Relaxed structures: Pt3Au

In Pt3Au, every Pt atom was replaced by Ni, Rh or Pd. Each began in the structure of Pt3Au, and the atoms and the lattice relaxed within its symmetry.

Pt3Au (Pm-3m), relaxed in LDA (GPAW):
{"group": "Pm-3m", "cell": {"a": 3.935}, "sites": [["Au", "1a", 0, 0, 0], ["Pt", "3c", 0, 0.5, 0.5]]}

Ni3Au (Pm-3m), spin-polarized, relaxed in PBEsol (VASP):
{"group": "Pm-3m", "cell": {"a": 3.639}, "sites": [["Au", "1a", 0, 0, 0], ["Ni", "3c", 0, 0.5, 0.5]]}

Rh3Au (Pm-3m), relaxed in LDA (GPAW):
{"group": "Pm-3m", "cell": {"a": 3.845}, "sites": [["Au", "1a", 0, 0, 0], ["Rh", "3c", 0, 0.5, 0.5]]}

Rh3Au (Pm-3m), relaxed in r2SCAN (VASP):
{"group": "Pm-3m", "cell": {"a": 3.887}, "sites": [["Au", "1a", 0, 0, 0], ["Rh", "3c", 0, 0.5, 0.5]]}

Rh3Au (Pm-3m), held on the lattice of Pt3Au, relaxed in PBEsol (VASP):
{"group": "Pm-3m", "cell": {"a": 3.956}, "sites": [["Au", "1a", 0, 0, 0], ["Rh", "3c", 0, 0.5, 0.5]]}
